Relaxed structures: Pd2Al3

Films of Pd2Al3 with (11-20) faces were cut to different thicknesses. Each has the bulk's composition, and bare surfaces. The in-plane lattice was held at the bulk's, and all atoms relaxed.

Pd2Al3 (P-3m1), relaxed in optPBE-vdW (VASP):
{"group": "P-3m1", "cell": {"a": 4.256, "c": 5.219}, "sites": [["Al", "1a", 0, 0, 0], ["Al", "2d", "1/3", "2/3", 0.6453], ["Pd", "2d", "1/3", "2/3", 0.1592]]}

Pd2Al3 (P-3m1), relaxed in r2SCAN+D3(BJ) (our DFT code):
{"group": "P-3m1", "cell": {"a": 4.196, "c": 5.135}, "sites": [["Al", "1a", 0, 0, 0], ["Al", "2d", "1/3", "2/3", 0.6455], ["Pd", "2d", "1/3", "2/3", 0.157]]}

The (11-20) surface of Pd2Al3 (P-3m1), 4.2 Å film, relaxed in r2SCAN (our DFT code):
10
Lattice="5.1583 0 0 0 7.3069 0 0 0 15.104" pbc="T T F"
Pd 4.338 1.222 6.492
Al 0 3.653 6.542
Pd 0.82 6.085 6.492
Al 1.799 1.162 6.622
Al 3.36 6.145 6.622
Al 3.36 2.492 8.482
Al 1.799 4.815 8.482
Al 0 0 8.562
Pd 0.82 2.431 8.612
Pd 4.338 4.876 8.612

The (11-20) surface of Pd2Al3 (P-3m1), 4.2 Å film, relaxed in PBEsol (our DFT code):
10
Lattice="5.1454 0 0 0 7.288 0 0 0 15.104" pbc="T T F"
Pd 4.334 1.214 6.503
Al 0 3.644 6.519
Pd 0.811 6.074 6.503
Al 1.796 1.162 6.611
Al 3.349 6.126 6.611
Al 3.349 2.482 8.493
Al 1.796 4.806 8.493
Al 0 0 8.585
Pd 0.811 2.43 8.601
Pd 4.334 4.858 8.601

The (11-20) surface of Pd2Al3 (P-3m1), 4.2 Å film, relaxed in optPBE-vdW (VASP):
10
Lattice="5.2191 0 0 0 7.3716 0 0 0 15.104" pbc="T T F"
Pd 4.377 1.237 6.481
Al 0 3.686 6.501
Pd 0.842 6.134 6.481
Al 1.817 1.178 6.588
Al 3.402 6.193 6.588
Al 3.402 2.507 8.516
Al 1.817 4.864 8.516
Al 0 0 8.603
Pd 0.842 2.449 8.623
Pd 4.377 4.923 8.623

The (11-20) surface of Pd2Al3 (P-3m1), 4.2 Å film, relaxed in r2SCAN+D3(BJ) (our DFT code):
10
Lattice="5.1353 0 0 0 7.2676 0 0 0 15.104" pbc="T T F"
Pd 4.32 1.217 6.483
Al 0 3.634 6.54
Pd 0.815 6.051 6.483
Al 1.791 1.166 6.614
Al 3.345 6.102 6.614
Al 3.345 2.468 8.49
Al 1.791 4.799 8.49
Al 0 0 8.564
Pd 0.815 2.417 8.621
Pd 4.32 4.851 8.621

The (11-20) surface of Pd2Al3 (P-3m1), 6.3 Å film, relaxed in r2SCAN (our DFT code):
15
Lattice="5.1583 0 0 0 7.3069 0 0 0 17.208" pbc="T T F"
Al 0 3.653 6.472
Al 1.825 1.141 6.583
Pd 4.363 1.236 6.576
Pd 0.795 6.071 6.576
Al 3.333 6.166 6.583
Al 0 0 8.604
Al 3.345 2.429 8.604
Pd 0.843 2.483 8.604
Pd 4.315 4.824 8.604
Al 1.813 4.878 8.604
Al 1.825 1.141 10.625
Pd 4.363 1.236 10.632
Pd 0.795 6.071 10.632
Al 3.333 6.166 10.625
Al 0 3.653 10.736

The (11-20) surface of Pd2Al3 (P-3m1), 6.3 Å film, relaxed in PBEsol (our DFT code):
15
Lattice="5.1454 0 0 0 7.288 0 0 0 17.208" pbc="T T F"
Al 0 3.644 6.464
Al 1.82 1.142 6.58
Pd 4.357 1.23 6.578
Pd 0.789 6.058 6.578
Al 3.325 6.146 6.58
Al 0 0 8.604
Al 3.335 2.421 8.604
Pd 0.834 2.478 8.604
Pd 4.312 4.81 8.604
Al 1.811 4.867 8.604
Al 1.82 1.142 10.628
Pd 4.357 1.23 10.63
Pd 0.789 6.058 10.63
Al 3.325 6.146 10.628
Al 0 3.644 10.744

The (11-20) surface of Pd2Al3 (P-3m1), 6.3 Å film, relaxed in optPBE-vdW (VASP):
15
Lattice="5.2191 0 0 0 7.3716 0 0 0 17.208" pbc="T T F"
Al 0 3.686 6.418
Al 1.84 1.154 6.549
Al 3.379 6.218 6.549
Pd 4.399 1.252 6.555
Pd 0.82 6.12 6.555
Al 0 0 8.604
Al 3.381 2.448 8.604
Pd 0.866 2.511 8.604
Al 1.838 4.924 8.604
Pd 4.353 4.86 8.604
Al 1.84 1.154 10.659
Pd 4.399 1.252 10.653
Pd 0.82 6.12 10.653
Al 3.379 6.218 10.659
Al 0 3.686 10.79

The (11-20) surface of Pd2Al3 (P-3m1), 6.3 Å film, relaxed in r2SCAN+D3(BJ) (our DFT code):
15
Lattice="5.1353 0 0 0 7.2676 0 0 0 17.208" pbc="T T F"
Al 0 3.634 6.464
Al 1.818 1.143 6.571
Pd 4.345 1.229 6.572
Pd 0.791 6.039 6.572
Al 3.318 6.125 6.571
Al 0 0 8.604
Al 3.33 2.411 8.604
Pd 0.839 2.469 8.604
Pd 4.297 4.799 8.604
Al 1.805 4.857 8.604
Al 1.818 1.143 10.637
Pd 4.345 1.229 10.636
Pd 0.791 6.039 10.636
Al 3.318 6.125 10.637
Al 0 3.634 10.744

The (11-20) surface of Pd2Al3 (P-3m1), 8.4 Å film, relaxed in r2SCAN (our DFT code):
20
Lattice="5.1583 0 0 0 7.3069 0 0 0 19.312" pbc="T T F"
Al 0 3.653 6.481
Al 1.821 1.147 6.552
Pd 4.371 1.241 6.565
Pd 0.787 6.066 6.565
Al 3.337 6.16 6.552
Al 0 0 8.586
Al 3.332 2.433 8.569
Al 1.826 4.874 8.569
Pd 0.829 2.458 8.65
Pd 4.329 4.849 8.65
Al 1.826 1.22 10.743
Pd 4.329 1.196 10.662
Al 0 3.653 10.726
Pd 0.829 6.111 10.662
Al 3.332 6.086 10.743
Pd 0.787 2.412 12.747
Pd 4.371 4.895 12.747
Al 0 0 12.831
Al 3.337 2.507 12.76
Al 1.821 4.8 12.76

The (11-20) surface of Pd2Al3 (P-3m1), 8.4 Å film, relaxed in PBEsol (our DFT code):
20
Lattice="5.1454 0 0 0 7.288 0 0 0 19.312" pbc="T T F"
Al 0 3.644 6.476
Al 1.818 1.147 6.553
Pd 4.365 1.235 6.572
Pd 0.781 6.053 6.572
Al 3.328 6.141 6.553
Al 0 0 8.591
Al 3.322 2.426 8.574
Pd 0.82 2.452 8.649
Pd 4.326 4.836 8.649
Al 1.823 4.862 8.574
Al 1.823 1.218 10.738
Pd 4.326 1.192 10.663
Al 0 3.644 10.721
Pd 0.82 6.096 10.663
Al 3.322 6.07 10.738
Pd 0.781 2.409 12.74
Pd 4.365 4.879 12.74
Al 0 0 12.836
Al 3.328 2.497 12.759
Al 1.818 4.791 12.759

The (11-20) surface of Pd2Al3 (P-3m1), 8.4 Å film, relaxed in optPBE-vdW (VASP):
20
Lattice="5.2191 0 0 0 7.3716 0 0 0 19.312" pbc="T T F"
Al 0 3.686 6.413
Al 1.838 1.162 6.509
Pd 4.408 1.26 6.534
Pd 0.811 6.112 6.534
Al 3.381 6.209 6.509
Al 0 0 8.571
Pd 0.851 2.484 8.645
Al 3.369 2.454 8.563
Al 1.85 4.918 8.563
Pd 4.368 4.887 8.645
Al 1.85 1.232 10.749
Pd 4.368 1.201 10.667
Al 0 3.686 10.741
Al 3.369 6.139 10.749
Pd 0.851 6.17 10.667
Pd 0.811 2.426 12.778
Al 3.381 2.523 12.803
Al 1.838 4.848 12.803
Pd 4.408 4.945 12.778
Al 0 0 12.899

The (11-20) surface of Pd2Al3 (P-3m1), 8.4 Å film, relaxed in r2SCAN+D3(BJ) (our DFT code):
20
Lattice="5.1353 0 0 0 7.2676 0 0 0 19.312" pbc="T T F"
Al 0 3.634 6.478
Al 1.815 1.149 6.551
Pd 4.352 1.235 6.565
Pd 0.783 6.033 6.565
Al 3.32 6.119 6.551
Al 0 0 8.586
Al 3.317 2.417 8.573
Al 1.818 4.85 8.573
Pd 0.825 2.445 8.653
Pd 4.31 4.823 8.653
Al 1.818 1.216 10.739
Pd 4.31 1.189 10.659
Al 0 3.634 10.726
Pd 0.825 6.079 10.659
Al 3.317 6.051 10.739
Pd 0.783 2.399 12.747
Pd 4.352 4.869 12.747
Al 0 0 12.834
Al 3.32 2.485 12.761
Al 1.815 4.783 12.761
